Relaxed structures: Ga6PAs5

One point defect at a time was put into Ga6PAs5: P-on-As antisite (site 1 of 5); As vacancy (site 3 of 5); As vacancy (site 5 of 5). The perfect cell has 36 atoms. Its lattice was held, and the atoms relaxed.

Ga6PAs5 (P3m1), relaxed in PBEsol+D3(BJ) (GPAW):
{"group": "P3m1", "cell": {"a": 3.949, "c": 19.53}, "sites": [["As", "1a", 0, 0, 0.0407], ["As", "1a", 0, 0, 0.3769], ["As", "1b", "1/3", "2/3", 0.2088], ["As", "1b", "1/3", "2/3", 0.545], ["As", "1b", "1/3", "2/3", 0.8727], ["Ga", "1a", 0, 0, 0.1659], ["Ga", "1a", 0, 0, 0.5021], ["Ga", "1a", 0, 0, 0.8295], ["Ga", "1b", "1/3", "2/3", 0.334], ["Ga", "1b", "1/3", "2/3", 0.6704], ["Ga", "1b", "1/3", "2/3", 0.9978], ["P", "1a", 0, 0, 0.7083]]}

A neutral P-on-As antisite (site 1 of 5) in Ga6PAs5 (P3m1), 36-atom cell, relaxed in PBEsol (VASP):
{"group": "P31m", "cell": {"a": 6.864, "c": 19.601}, "sites": [["As", "1a", 0, 0, 0.4552], ["As", "1a", 0, 0, 0.791], ["As", "2b", "1/3", "2/3", 0.1277], ["As", "2b", "1/3", "2/3", 0.4539], ["As", "2b", "1/3", "2/3", 0.7922], ["As", "3c", 0, 0.3315, 0.9605], ["As", "3c", 0, 0.334, 0.623], ["Ga", "1a", 0, 0, 0.0061], ["Ga", "1a", 0, 0, 0.3297], ["Ga", "1a", 0, 0, 0.6655], ["Ga", "2b", "1/3", "2/3", 0.0025], ["Ga", "2b", "1/3", "2/3", 0.3279], ["Ga", "2b", "1/3", "2/3", 0.6666], ["Ga", "3c", 0, 0.3246, 0.1693], ["Ga", "3c", 0, 0.332, 0.835], ["Ga", "3c", 0, 0.3342, 0.4975], ["P", "1a", 0, 0, 0.1277], ["P", "3c", 0, 0.3316, 0.2904]]}

A neutral P-on-As antisite (site 1 of 5) in Ga6PAs5 (P3m1), 36-atom cell, relaxed in PBEsol+D3(BJ) (GPAW):
{"group": "P31m", "cell": {"a": 6.839, "c": 19.53}, "sites": [["As", "1a", 0, 0, 0.4554], ["As", "1a", 0, 0, 0.7909], ["As", "2b", "1/3", "2/3", 0.1275], ["As", "2b", "1/3", "2/3", 0.4541], ["As", "2b", "1/3", "2/3", 0.7921], ["As", "3c", 0, 0.3315, 0.9602], ["As", "3c", 0, 0.3341, 0.6231], ["Ga", "1a", 0, 0, 0.0057], ["Ga", "1a", 0, 0, 0.3301], ["Ga", "1a", 0, 0, 0.6655], ["Ga", "2b", "1/3", "2/3", 0.0023], ["Ga", "2b", "1/3", "2/3", 0.3283], ["Ga", "2b", "1/3", "2/3", 0.6666], ["Ga", "3c", 0, 0.3255, 0.1692], ["Ga", "3c", 0, 0.3321, 0.8349], ["Ga", "3c", 0, 0.3342, 0.4977], ["P", "1a", 0, 0, 0.1275], ["P", "3c", 0, 0.3318, 0.2907]]}

A neutral As vacancy (site 3 of 5) in Ga6PAs5 (P3m1), 36-atom cell, spin-polarized, relaxed in PBEsol (VASP):
{"group": "P31m", "cell": {"a": 6.864, "c": 19.601}, "sites": [["As", "1a", 0, 0, 0.9615], ["As", "2b", "1/3", "2/3", 0.6234], ["As", "2b", "1/3", "2/3", 0.9546], ["As", "3c", 0, 0.6637, 0.128], ["As", "3c", 0, 0.6759, 0.4607], ["As", "3c", 0, 0.6766, 0.7851], ["Ga", "1a", 0, 0, 0.1697], ["Ga", "1a", 0, 0, 0.5185], ["Ga", "1a", 0, 0, 0.8366], ["Ga", "2b", "1/3", "2/3", 0.1737], ["Ga", "2b", "1/3", "2/3", 0.4994], ["Ga", "2b", "1/3", "2/3", 0.8263], ["Ga", "3c", 0, 0.6622, 0.0009], ["Ga", "3c", 0, 0.6723, 0.3335], ["Ga", "3c", 0, 0.7053, 0.6571], ["P", "1a", 0, 0, 0.2916], ["P", "2b", "1/3", "2/3", 0.2962]]}

A neutral As vacancy (site 3 of 5) in Ga6PAs5 (P3m1), 36-atom cell, spin-polarized, relaxed in PBEsol+D3(BJ) (GPAW):
{"group": "P31m", "cell": {"a": 6.839, "c": 19.53}, "sites": [["As", "1a", 0, 0, 0.9619], ["As", "2b", "1/3", "2/3", 0.6233], ["As", "2b", "1/3", "2/3", 0.9527], ["As", "3c", 0, 0.6623, 0.1277], ["As", "3c", 0, 0.6787, 0.7832], ["As", "3c", 0, 0.6824, 0.4626], ["Ga", "1a", 0, 0, 0.1685], ["Ga", "1a", 0, 0, 0.5282], ["Ga", "1a", 0, 0, 0.837], ["Ga", "2b", "1/3", "2/3", 0.1745], ["Ga", "2b", "1/3", "2/3", 0.4988], ["Ga", "2b", "1/3", "2/3", 0.8241], ["Ga", "3c", 0, 0.6604, 0.0004], ["Ga", "3c", 0, 0.6743, 0.3352], ["Ga", "3c", 0, 0.7094, 0.6549], ["P", "1a", 0, 0, 0.2909], ["P", "2b", "1/3", "2/3", 0.2978]]}

A neutral As vacancy (site 5 of 5) in Ga6PAs5 (P3m1), 36-atom cell, spin-polarized, relaxed in PBEsol (VASP):
{"group": "P31m", "cell": {"a": 6.864, "c": 19.601}, "sites": [["As", "1a", 0, 0, 0.6226], ["As", "2b", "1/3", "2/3", 0.628], ["As", "2b", "1/3", "2/3", 0.9598], ["As", "3c", 0, 0.6635, 0.4552], ["As", "3c", 0, 0.676, 0.7972], ["As", "3c", 0, 0.6761, 0.1214], ["Ga", "1a", 0, 0, 0.1726], ["Ga", "1a", 0, 0, 0.4963], ["Ga", "1a", 0, 0, 0.8553], ["Ga", "2b", "1/3", "2/3", 0.1632], ["Ga", "2b", "1/3", "2/3", 0.5008], ["Ga", "2b", "1/3", "2/3", 0.8358], ["Ga", "3c", 0, 0.663, 0.3278], ["Ga", "3c", 0, 0.6729, 0.6703], ["Ga", "3c", 0, 0.7052, 0.9934], ["P", "1a", 0, 0, 0.293], ["P", "2b", "1/3", "2/3", 0.2868]]}

A neutral As vacancy (site 5 of 5) in Ga6PAs5 (P3m1), 36-atom cell, spin-polarized, relaxed in PBEsol+D3(BJ) (GPAW):
{"group": "P31m", "cell": {"a": 6.839, "c": 19.53}, "sites": [["As", "1a", 0, 0, 0.6217], ["As", "2b", "1/3", "2/3", 0.6298], ["As", "2b", "1/3", "2/3", 0.9592], ["As", "3c", 0, 0.662, 0.4552], ["As", "3c", 0, 0.6779, 0.1192], ["As", "3c", 0, 0.6832, 0.7989], ["Ga", "1a", 0, 0, 0.1724], ["Ga", "1a", 0, 0, 0.4953], ["Ga", "1a", 0, 0, 0.8656], ["Ga", "2b", "1/3", "2/3", 0.1609], ["Ga", "2b", "1/3", "2/3", 0.5022], ["Ga", "2b", "1/3", "2/3", 0.8348], ["Ga", "3c", 0, 0.6616, 0.3277], ["Ga", "3c", 0, 0.6756, 0.6717], ["Ga", "3c", 0, 0.7086, 0.9911], ["P", "1a", 0, 0, 0.2934], ["P", "2b", "1/3", "2/3", 0.2853]]}
